Trigonal SbVAs2Cl2 from first principles

SbVAs2Cl2 was derived from SbNbP2Cl2 (P3m1; itself made from WS2 by substitution) by replacing P by As, then replacing Nb by V.

VASP relaxed the cell in PBE+D3(BJ), with PBE PAW potentials (Cl, V_sv, As, Sb), a 500 eV cutoff, Gaussian smearing of 0.1 eV.

Computing times, on virtual CPUs of a shared server
Method | k-points | One run
PBE+D3(BJ) (VASP) | 12×12×3 | 5.3 min on 2 CPUs
One run is the wall time to compute the 6-atom cell from scratch, at fixed geometry with those k-points, plus any analysis of its bands, orbitals and charges, which differs between methods.

A machine-learned potential finds that this structure, once disturbed, distorts and gains at least 153 meV per atom. The density of states is a broadened average over interpolated bands, and can be 20% or more from the value at the Fermi level itself. Bulk SbVAs2Cl2 was computed with parallel spins. At its relaxed geometry under PBE+D3(BJ), one antiparallel start ends about 30 meV per magnetic atom higher, and no other order was tried.

The crystal is trigonal (P3m1). Its primitive cell in JSON:
{"lattice_angstrom": [[3.2897, 0.0, 0.0], [-1.6449, 2.849, 0.0], [0.0, 0.0, 13.2709]], "species": ["As", "As", "Cl", "Cl", "V", "Sb"], "fractional": [[0.3333, 0.6667, 0.8767], [0.6667, 0.3333, 0.4053], [0.3333, 0.6667, 0.6397], [0.6667, 0.3333, 0.0789], [0.6667, 0.3333, 0.7575], [0.3333, 0.6667, 0.242]]}

Method | Formation energy (eV/atom) | Spin moment per atom (μB) | Volume per atom (Å³) | Density of states at E_F (states/eV per atom)
PBE+D3(BJ) | −0.216 | 0.12 | 20.73 | 0.49

It has no band gap in PBE+D3(BJ), and the states at the Fermi level are mainly V d and As p.